Relaxed structures: Ta2PdS6

In Ta2PdS6, one Ta atom in 6 was replaced by Zr or W. All runs used one cell of 27 atoms, in which the atoms and the lattice relaxed.

Zr substituting for Ta in Ta2PdS6 (C2/m), 1 in 6, relaxed in r2SCAN+D3(BJ):
27
Lattice="5.9479 -4.9224 0.0106 5.9479 4.9224 0.0106 -4.3447 0 9.0198" pbc="T T T"
Pd 5.97 -4.884 0.024
Pd 5.97 1.603 0.024
S 7.94 -1.641 1.135
S 2.045 -0.002 1.178
S 7.993 1.643 1.189
S 5.061 -1.641 2.177
S -0.886 -0.007 2.163
S 5.062 1.648 2.174
Ta 0.93 -1.641 2.659
Ta 6.886 0.005 2.674
Ta 0.938 1.636 2.664
S 2.104 3.282 4.103
S 2.046 -3.276 4.164
S 2.046 -0.005 4.164
S 5.469 -3.342 4.839
S 5.469 0.061 4.839
S 5.497 3.282 4.864
Zr 6.611 -1.641 6.371
Ta 0.654 -0.007 6.372
Ta 6.602 1.648 6.383
S 2.477 -1.641 6.853
S 8.471 0.091 6.898
S 2.523 1.55 6.888
S -0.456 -1.641 7.855
S 5.53 0.077 7.941
S -0.418 1.564 7.931
Pd 1.578 -1.641 9.017

Zr substituting for Ta in Ta2PdS6 (C2/m), 1 in 6, relaxed in rVV10:
27
Lattice="5.9815 -4.984 0.005 5.9815 4.984 0.005 -4.3779 0 9.1613" pbc="T T T"
Pd 6.002 -4.947 0.018
Pd 6.002 1.625 0.018
S 8.011 -1.661 1.153
S 2.079 -0.002 1.202
S 8.061 1.664 1.207
S 5.08 -1.661 2.208
S -0.902 -0.007 2.202
S 5.079 1.668 2.207
Ta 0.937 -1.661 2.697
Ta 6.928 0.005 2.705
Ta 0.946 1.656 2.7
S 2.068 -3.318 4.226
S 2.068 -0.004 4.226
S 2.121 3.323 4.167
S 5.482 -3.382 4.907
S 5.482 0.06 4.907
S 5.51 3.323 4.934
Zr 6.635 -1.661 6.463
Ta 0.647 -0.007 6.472
Ta 6.628 1.668 6.477
S 2.495 -1.661 6.951
S 8.519 0.086 6.991
S 2.537 1.575 6.986
S -0.488 -1.661 7.968
S 5.529 0.075 8.047
S -0.453 1.587 8.042
Pd 1.582 -1.661 9.153

Zr substituting for Ta in Ta2PdS6 (C2/m), 1 in 6, relaxed in HSE06+D3(BJ):
27
Lattice="5.7036 -4.8659 0.0577 5.7036 4.8659 0.0577 -4.0945 0 8.8713" pbc="T T T"
Pd 5.726 -4.834 0.068
Pd 5.726 1.59 0.068
S 7.692 -1.622 1.166
S 2.034 -0.004 1.156
S 7.737 1.626 1.214
S -0.88 -0.006 2.144
S 4.826 -1.622 2.208
S 4.823 1.628 2.202
Ta 0.926 -1.622 2.628
Ta 0.938 1.618 2.632
Ta 6.641 0.004 2.69
S 2.039 -3.238 4.129
S 2.039 -0.006 4.129
S 2.099 3.244 4.072
S 5.231 -3.305 4.819
S 5.231 0.061 4.819
S 5.259 3.244 4.851
Zr 6.366 -1.622 6.343
Ta 0.663 -0.006 6.305
Ta 6.366 1.628 6.362
S 2.518 -4.783 6.798
S 2.482 -1.622 6.77
S 2.518 1.54 6.798
S -0.433 -1.622 7.783
S -0.399 1.552 7.849
S 5.304 0.07 7.906
Pd 1.591 -1.622 8.918

W substituting for Ta in Ta2PdS6 (C2/m), 1 in 6, relaxed in r2SCAN+D3(BJ):
27
Lattice="5.9329 -4.8824 0.0206 5.9329 4.8824 0.0206 -4.3177 0 8.9284" pbc="T T T"
Pd 5.947 -1.627 0.026
S 2.019 -0.001 1.132
S 7.981 -1.627 1.188
S 7.952 1.628 1.153
S 5.022 -1.627 2.176
S -0.91 0.004 2.156
S 5.023 1.624 2.177
Ta 0.907 -1.627 2.62
Ta 6.832 0 2.642
Ta 0.899 1.628 2.622
S 2.053 -3.261 4.098
S 2.053 0.006 4.098
S 2.018 3.255 4.137
S 5.509 -3.225 4.893
S 5.509 -0.029 4.893
S 5.5 3.255 4.874
Ta 0.718 0.006 6.325
Ta 6.651 1.622 6.345
W 6.653 -1.627 6.358
S 2.533 -1.627 6.793
S 8.444 -0.03 6.807
S 2.511 1.658 6.787
S -0.398 -1.627 7.812
S 5.521 -0.04 7.793
S -0.412 1.667 7.773
Pd 1.603 1.637 8.938
Pd 7.536 -0.009 8.958

W substituting for Ta in Ta2PdS6 (C2/m), 1 in 6, relaxed in rVV10:
27
Lattice="5.9793 -4.9408 0.0125 5.9793 4.9408 0.0125 -4.3642 0 9.0751" pbc="T T T"
Pd 5.993 -1.647 0.019
S 8.063 -1.647 1.205
S 2.055 -0.001 1.156
S 8.034 1.648 1.169
S 5.053 -1.647 2.206
S -0.926 0.004 2.193
S 5.053 1.643 2.206
Ta 0.917 -1.647 2.658
Ta 6.888 0 2.673
Ta 0.909 1.647 2.661
S 2.077 -3.299 4.164
S 2.077 0.006 4.164
S 2.044 3.294 4.203
S 5.522 3.294 4.938
S 5.529 -3.265 4.957
S 5.529 -0.028 4.957
W 6.691 -1.647 6.449
Ta 0.708 0.006 6.424
Ta 6.688 1.641 6.436
S 2.548 -1.647 6.895
S 8.507 -0.028 6.901
S 2.528 1.675 6.889
S -0.434 -1.647 7.926
S 5.531 -0.039 7.901
S -0.448 1.686 7.888
Pd 7.583 -0.008 9.089
Pd 1.604 1.655 9.076

W substituting for Ta in Ta2PdS6 (C2/m), 1 in 6, relaxed in HSE06+D3(BJ):
27
Lattice="5.7018 -4.8347 0.059 5.7018 4.8347 0.059 -4.0912 0 8.7696" pbc="T T T"
Pd 5.711 -1.612 0.063
S 2.009 0.002 1.104
S 7.735 -1.612 1.196
S 7.711 1.61 1.163
S -0.909 0.001 2.138
S 4.789 -1.612 2.194
S 4.793 1.61 2.197
Ta 0.904 -1.612 2.58
Ta 6.594 0 2.641
Ta 0.892 1.612 2.582
S 2.046 -3.23 4.048
S 2.046 0.007 4.048
S 2.006 3.223 4.087
S 5.276 3.223 4.841
S 5.288 -3.19 4.865
S 5.288 -0.033 4.865
Ta 0.72 0.006 6.244
W 6.425 -1.612 6.318
Ta 6.422 1.606 6.303
S 2.525 -1.612 6.692
S 8.207 -0.033 6.746
S 2.506 1.645 6.687
S -0.397 -1.612 7.713
S 5.296 -0.04 7.736
S -0.406 1.652 7.677
Pd 1.598 1.622 8.819
Pd 7.3 -0.011 8.878
